Computed properties of LaGaTe2 (Pmc21)

LaGaTe2 was built from LaGaSe2 (Pmc21) by replacing Se by Te.

The geometry is from HSE06 (our DFT code, 420 eV cutoff) under symmetry constraints. Single-point runs followed with LMBJ (VASP). Values from r2SCAN (our DFT code) and the machine-learned potential PET-OMat-S follow a separate relaxation.

Computing times, on virtual CPUs of a shared AMD EPYC server
Method | k-points | One run
HSE06 (our DFT code) | 4×3×2 | 2 min on 1 CPU
r2SCAN (our DFT code) | 7×5×4 | 98 s on 1 CPU
LMBJ (VASP) | 7×5×4 | not given
HISS (our DFT code) | 4×3×2 | 3.2 min on 1 CPU
PET-OMat-S | n/a | under 1 s on 1 CPU
One run is the wall time to compute the 8-atom cell from scratch, at fixed geometry with those k-points, plus any analysis of its bands, orbitals and charges, which differs between methods. Semilocal runs correct the energies, forces and stresses of HSE06 (our DFT code) and HISS (our DFT code) for a coarse k-mesh, and a single run's time leaves them out.

Spin-orbit coupling is left out of the properties listed below, though the crystal holds Te. LMBJ is a local form of the modified Becke-Johnson model potential for band gaps. The HSE06 k-mesh is coarse, which can put its gap about 0.05 eV off.

data_LaGaTe2
_symmetry_space_group_name_H-M 'Pmc21'
_symmetry_Int_Tables_number 26
_cell_length_a 4.462
_cell_length_b 6.259
_cell_length_c 8.407
_cell_angle_alpha 90
_cell_angle_beta 90
_cell_angle_gamma 90
loop_
_atom_site_label
_atom_site_fract_x
_atom_site_fract_y
_atom_site_fract_z
Ga1 0.5 0.45 0.1558
Te1 0 0.3694 0.365
Te2 0.5 0.1269 0.719
La1 0 0.1349 0.0043

At 0 K, HSE06 finds no imaginary vibration at the zone centre.

Band gap (eV): HSE06 gives 1.16, r2SCAN gives 1.04, LMBJ gives 0.88
Formation energy (eV/atom): HSE06 gives −1.292, r2SCAN gives −1.281, PET-OMat-S gives −1.125
Volume per atom (Å³): HSE06 gives 29.35, r2SCAN gives 29.81, PET-OMat-S gives 29.85
Bulk modulus (GPa): PET-OMat-S gives 46
Harmonic-mean electron mass (m_e): r2SCAN gives 0.673
Harmonic-mean hole mass (m_e): r2SCAN gives 0.39, LMBJ gives 0.41
Shear modulus (GPa): PET-OMat-S gives 29
Debye temperature from elasticity (K): PET-OMat-S gives 224

In HSE06 the gap is indirect. SCAN in the program GPAW has no result, as it didn't converge within the allowed steps.